Relaxed structures: CdZnSeTe

A uniaxial stress strained CdZnSeTe along [1-100]. Positive strain is tensile. Indices refer to the conventional cell of the ordered crystal (R3m). The atoms and the rest of the lattice relaxed, so that the only stress is the imposed one.

CdZnSeTe (R3m), +0.5% uniaxial strain along [1-100], relaxed in PBEsol (VASP):
{"group": "Cm", "cell": {"a": 7.485, "b": 4.291, "c": 7.439, "beta": 109.77}, "sites": [["Cd", "2a", 0.2458, 0.5, 0.2383], ["Se", "2a", 0.3706, 0, 0.1106], ["Te", "2a", 0.3798, 0.5, 0.6388], ["Zn", "2a", 0.2538, 0, 0.7623]]}

CdZnSeTe (R3m), +1% uniaxial strain along [1-100], relaxed in PBEsol (VASP):
{"group": "Cm", "cell": {"a": 7.522, "b": 4.282, "c": 7.443, "beta": 110.03}, "sites": [["Cd", "2a", 0.2454, 0.5, 0.238], ["Se", "2a", 0.371, 0, 0.1109], ["Te", "2a", 0.3802, 0.5, 0.639], ["Zn", "2a", 0.2535, 0, 0.7621]]}

CdZnSeTe (R3m), +1.5% uniaxial strain along [1-100], relaxed in PBEsol (VASP):
{"group": "Cm", "cell": {"a": 7.559, "b": 4.274, "c": 7.446, "beta": 110.28}, "sites": [["Cd", "2a", 0.2448, 0.5, 0.2377], ["Se", "2a", 0.3713, 0, 0.1112], ["Te", "2a", 0.3806, 0.5, 0.6392], ["Zn", "2a", 0.2533, 0, 0.7619]]}

CdZnSeTe (R3m), +1.5% uniaxial strain along [1-100], relaxed in r2SCAN (GPAW):
{"group": "Cm", "cell": {"a": 7.597, "b": 4.296, "c": 7.487, "beta": 110.26}, "sites": [["Cd", "2a", 0.2447, 0.5, 0.2378], ["Se", "2a", 0.371, 0, 0.1105], ["Te", "2a", 0.3807, 0.5, 0.6395], ["Zn", "2a", 0.2536, 0, 0.7622]]}

CdZnSeTe (R3m), +1.5% uniaxial strain along [1-100], relaxed in LDA (CP2K):
{"group": "Cm", "cell": {"a": 7.499, "b": 4.24, "c": 7.391, "beta": 110.25}, "sites": [["Cd", "2a", 0.2448, 0.5, 0.2379], ["Se", "2a", 0.3712, 0, 0.1107], ["Te", "2a", 0.3808, 0.5, 0.6397], ["Zn", "2a", 0.2532, 0, 0.7618]]}

CdZnSeTe (R3m), +1.5% uniaxial strain along [1-100], other dimensions held, relaxed in PBEsol (VASP):
{"group": "Cm", "cell": {"a": 7.559, "b": 4.3, "c": 7.448, "beta": 109.78}, "sites": [["Cd", "2a", 0.2556, 0, 0.7623], ["Se", "2a", 0.1291, 0.5, 0.8889], ["Te", "2a", 0.119, 0, 0.3608], ["Zn", "2a", 0.2463, 0.5, 0.2379]]}
